Relaxed structures: In2Al2P3As

One point defect at a time was put into In2Al2P3As: Al vacancy (next to 1 As and 3 P); Al-on-In antisite (next to 1 As and 3 P); P-on-As antisite. The perfect cell has 32 atoms. Its lattice was held, and the atoms relaxed.

A neutral Al vacancy (next to 1 As and 3 P) in In2Al2P3As (Pm), 32-atom cell, spin-polarized, relaxed in PBEsol (VASP):
31
Lattice="4.6706 0 6.6248 -7.0001 8.0885 -0.004 -7.0001 -8.0885 -0.004" pbc="T T T"
In -7.171 -0.016 0.044
In -10.963 2.022 0.003
In -7.171 4.06 0.044
In -6.74 -7.682 0.116
In -6.74 -4.451 0.116
In -10.412 -2.104 0.074
In -3.412 -1.94 0.078
In -3.432 2.022 0.084
P -3.496 -6.066 2.592
P -7.041 0.023 2.604
P -7.041 4.021 2.604
P -6.943 -4.055 2.691
P -3.509 -2 2.657
P 0.057 0.01 2.695
P -3.488 2.022 2.654
P -3.509 6.044 2.657
Al -1.139 2.022 3.349
Al -4.62 -4.053 3.431
Al -8.178 -2.036 3.351
Al -1.178 -2.008 3.355
Al -4.686 0.024 3.374
Al 2.38 0.009 3.435
Al -4.686 4.02 3.374
As -8.166 2.022 3.511
P -4.85 0.069 5.744
P -4.85 3.975 5.744
P -4.461 -4.104 5.801
As -1.183 -2.118 5.807
As -8.184 -1.926 5.803
P 2.539 0.059 5.805
As -1.172 2.022 5.779

A neutral Al-on-In antisite (next to 1 As and 3 P) in In2Al2P3As (Pm), 32-atom cell, relaxed in PBEsol (VASP):
32
Lattice="4.6706 0 6.6248 -7.0001 8.0885 -0.004 -7.0001 -8.0885 -0.004" pbc="T T T"
In -6.998 -4.065 0.035
In -10.458 -2.026 0.02
In -3.458 -2.018 0.024
In 0.002 0.021 0.039
Al -10.455 2.022 0.018
In -3.45 2.022 0.024
In -7.084 0.021 0.051
In -7.084 4.024 0.051
P -10.488 2.022 2.45
P -6.993 -4.048 2.582
P -3.509 -2.001 2.592
P -7.006 -0.003 2.595
P 0.007 0.003 2.585
P -3.502 2.022 2.586
P -7.006 4.047 2.595
P -3.509 6.046 2.592
Al -4.647 -4.054 3.275
Al -8.174 -2.031 3.252
Al -1.174 -2.013 3.256
Al -11.647 0.009 3.271
Al -4.677 0.019 3.339
Al -8.17 2.022 3.253
Al -1.168 2.022 3.255
Al -4.677 4.025 3.339
P -4.632 -4.048 5.659
As -8.174 -2.051 5.679
As -1.174 -1.993 5.683
P 2.368 0.004 5.663
P -4.747 0.1 5.735
As -8.027 2.022 5.701
As -1.158 2.022 5.683
P -4.747 3.944 5.735

A neutral P-on-As antisite in In2Al2P3As (Pm), 32-atom cell, relaxed in PBEsol (VASP):
32
Lattice="4.6706 0 6.6248 -7.0001 8.0885 -0.004 -7.0001 -8.0885 -0.004" pbc="T T T"
In -10.452 -2.008 0.023
In -3.452 -2.036 0.027
In -7.001 0.04 0.012
In -10.459 2.022 0.023
In -3.512 2.022 0.012
In -7.001 4.004 0.012
In -7.058 -4.051 0.062
In -0.058 0.007 0.066
P -3.502 -6.066 2.584
P -7.005 -4.049 2.608
P -3.501 -2.023 2.583
P -6.992 0.008 2.565
P -0.005 0.005 2.612
P -3.5 2.022 2.578
P -6.992 4.036 2.565
P -3.501 6.068 2.583
Al -8.167 -2.012 3.247
Al -8.168 2.022 3.246
Al -4.662 -4.043 3.308
Al -1.167 -2.032 3.251
Al -11.663 -0.001 3.304
Al -4.661 0.004 3.301
Al -1.175 2.022 3.317
Al -4.661 4.04 3.301
P -4.683 -4.05 5.682
As -8.161 -2.011 5.678
As -1.161 -2.033 5.682
P -4.646 0.009 5.674
P 2.317 0.005 5.686
As -8.163 2.022 5.676
P -1.157 2.022 5.677
P -4.646 4.035 5.674
